Cubic Cu6PbWTe8 from first principles

This crystal was derived from Cu6SnWSe8 (F-43m) by replacing Sn by Pb, then replacing Se by Te.

How was it computed?
The geometry is from r2SCAN (VASP, 500 eV cutoff) under symmetry constraints. Values from PBEsol (GPAW) and PBEsol+U (VASP; U = 7 eV on Cu d) follow a separate relaxation.

Computing times, on virtual CPUs of a shared Intel Xeon server
Method | k-points | One run
r2SCAN (VASP) | 4×4×4 | not given
r2SCAN (GPAW) | 4×4×4 | 3.7 min on 8 CPUs
PBEsol (GPAW) | 4×4×4 | 1.8 min on 4 CPUs
PBEsol+U (VASP) | 4×4×4 | not given
SCAN (VASP) | 4×4×4 | not given
CAM-B3LYP (VASP) | 2×2×2 | not given
One run is the wall time to compute the 16-atom cell from scratch, at fixed geometry with those k-points, plus any analysis of its bands, orbitals and charges, which differs between methods.

Where are the atoms?
data_Cu6PbWTe8
_symmetry_space_group_name_H-M 'F-43m'
_symmetry_Int_Tables_number 216
_cell_length_a 12.101
_cell_length_b 12.101
_cell_length_c 12.101
_cell_angle_alpha 90
_cell_angle_beta 90
_cell_angle_gamma 90
loop_
_atom_site_label
_atom_site_fract_x
_atom_site_fract_y
_atom_site_fract_z
Cu1 0 0 0.2436
Te1 0.1138 0.1138 0.6138
Te2 0.1239 0.1239 0.1239
Pb1 0.25 0.25 0.75
W1 0 0 0

What is known of its stability?
At 0 K, the machine-learned potential PET-OMAD-S finds no imaginary vibration at the zone centre.

What does the calculation predict?
Property | r2SCAN | PBEsol | PBEsol+U
Formation energy (eV/atom) | −0.136 | −0.043 | n/a
Volume per atom (Å³) | 27.68 | 26.70 | 27.00

It has no band gap in r2SCAN. CAM-B3LYP typically makes a semiconductor's gap 2.5 eV too wide. The hybrid CAM-B3LYP in the program VASP disagrees on the band gap, giving 2.12 eV. Local-orbital PBEsol in the program SIESTA disagrees on the formation energy, giving 0.117 eV/atom. The hybrid HSE06 in the program VASP has no result, as it failed a test of convergence.